Crystal record: Ba2HfZrF12 (C222)

Ba2HfZrF12 was modelled from BaZrF6 (Cmme) by replacing 50% of the Zr by Hf in an ordered pattern.

VASP relaxed the cell in HSE06, with PBE PAW potentials (F, Zr_sv, Ba_sv_GW, Hf_pv), a 520 eV cutoff, Gaussian smearing of 0.02 eV, 25% exact exchange screened at 0.2 1/Å, and energies, forces and stresses corrected to twice the k-points along each axis by r2SCAN's change. That geometry also served for G0W0@r2SCAN (VASP).

Computing times, on virtual CPUs of a shared AMD EPYC server
Method | k-points | One run
HSE06 (VASP) | 3×3×3 | 16 min on 16 CPUs
r2SCAN (VASP) | 4×4×5 | 4.3 min on 4 CPUs
SCAN+rVV10 (VASP) | 4×4×5 | 6.7 min on 4 CPUs
revTPSS (VASP) | 4×4×5 | 5.8 min on 4 CPUs
Hartree-Fock (VASP) | 2×2×3 | 5.5 min on 16 CPUs
G0W0@r2SCAN (VASP) | 2×2×3 | 38 min on 16 CPUs
evGW0@r2SCAN (VASP) | 2×2×2 | 27 min on 16 CPUs
G0W0+BSE (VASP) | 3×3×3 | 5.6 min on 16 CPUs
One run is the wall time to compute the 16-atom cell from scratch, at fixed geometry with those k-points, plus any analysis of its bands, orbitals and charges, which differs between methods. Semilocal runs correct the energies, forces and stresses of HSE06 (VASP) for a coarse k-mesh, and a single run's time leaves them out. The time of a method with +BSE in its name includes its semilocal bands and screening, but not the run whose gap it borrows.

The G0W0@r2SCAN gap is rough, as its basis and k-mesh aren't fully converged. The HSE06 k-mesh is coarse, which can put its gap about 0.05 eV off.

The crystal is orthorhombic (C222). Its primitive cell in POSCAR format:
Ba2HfZrF12
1.0
3.814 -5.6856 0
3.814 5.6856 0
0 0 5.5349
F Hf Zr Ba
12 1 1 2
Direct
0.432 0.5717 0.1485
0.5717 0.432 0.8515
0.068 0.9283 0.1485
0.9283 0.068 0.8515
0.5683 0.8158 0.752
0.4314 0.1811 0.2502
0.9317 0.6842 0.752
0.0686 0.3189 0.2502
0.8158 0.5683 0.248
0.1811 0.4314 0.7498
0.6842 0.9317 0.248
0.3189 0.0686 0.7498
0.75 0.75 0
0.25 0.25 0
0.25 0.75 0.4443
0.75 0.25 0.5557

At 0 K, PBEsol in the program GPAW finds a vibration that is very soft or unstable.

Property | HSE06 | G0W0@r2SCAN
Band gap (eV) | 8.86 | 10.63
Formation energy (eV/atom) | −4.063 | n/a
Volume per atom (Å³) | 15.00 | n/a

In HSE06 the gap is direct; the valence edge is mainly F p; the conduction edge is mainly Zr d. The self-consistent evGW0@r2SCAN in the program VASP gives a band gap of 11.28 eV. Hartree-Fock typically makes a semiconductor's gap 5.9 eV too wide. Hartree-Fock in the program VASP disagrees on the band gap, giving 19.21 eV. Local-orbital vdW-DF-cx in the program SIESTA disagrees on the band gap, giving 6.18 eV. Excitons were added by the Bethe-Salpeter equation (G0W0+BSE, in VASP), on PBEsol bands moved rigidly to the gap of G0W0@r2SCAN. In tests, such excitons' binding energies lay up to 35% above those of published calculations. The ions are held still. In a polar crystal their screening weakens the real binding, at times severalfold if it is well under 1 eV. The equation's k-mesh and limited bands can put its refractive index 5% off, or 10% near the absorption edge. Too narrow a borrowed gap puts the excitons too low by as much, and an index too high. In G0W0+BSE, the lowest direct exciton's binding energy is 2.47 eV, the lowest bright exciton's energy is 8.59 eV and the mean refractive index at 589 nm is 1.56. The binding energy counts from the smallest direct gap, and that exciton is dark or weak.